Monoclinic W5Mo2 from first principles

The starting structure is that of W (Im-3m), with 2/7 of the W replaced by Mo in one ordered arrangement.

How was it computed?
The geometry is from PBE (GPAW, 500 eV cutoff) under symmetry constraints. Values from the machine-learned potential PET-OMat-S follow a separate relaxation.

Computing times, on virtual CPUs of a shared server
Method | k-points | One run
PBE (GPAW) | 9×9×7 | 3.2 min on 8 CPUs
PET-OMat-S | n/a | under 1 s on 1 CPU
One run is the wall time to compute the 7-atom cell from scratch, at fixed geometry with those k-points, plus any analysis of its bands, orbitals and charges, which differs between methods.

The density of states is a broadened average over interpolated bands, and can be 20% or more from the value at the Fermi level itself.

Where are the atoms?
The crystal is monoclinic, C2/m (No. 12), with a = 9.527 Å, b = 4.487 Å, c = 5.272 Å, β = 95.8°. Its sites are Mo 4i (0.143, 0, 0.572); W 4i (0.286, 0, 0.143), 4i (0.572, 0, 0.286), 2a (0, 0, 0).

What is known of its stability?
At 0 K, PET-OMat-S finds no imaginary vibration in a supercell of 56 atoms.

What does the calculation predict?
Formation energy (eV/atom): PBE gives −0.002, PET-OMat-S gives −0.008
Volume per atom (Å³): PBE gives 16.02, PET-OMat-S gives 16.06
Bulk modulus (GPa): PET-OMat-S gives 281
Density of states at E_F (states/eV per atom): PBE gives 0.51

It has no band gap in PBE, and the states at the Fermi level are mainly W d and Mo d.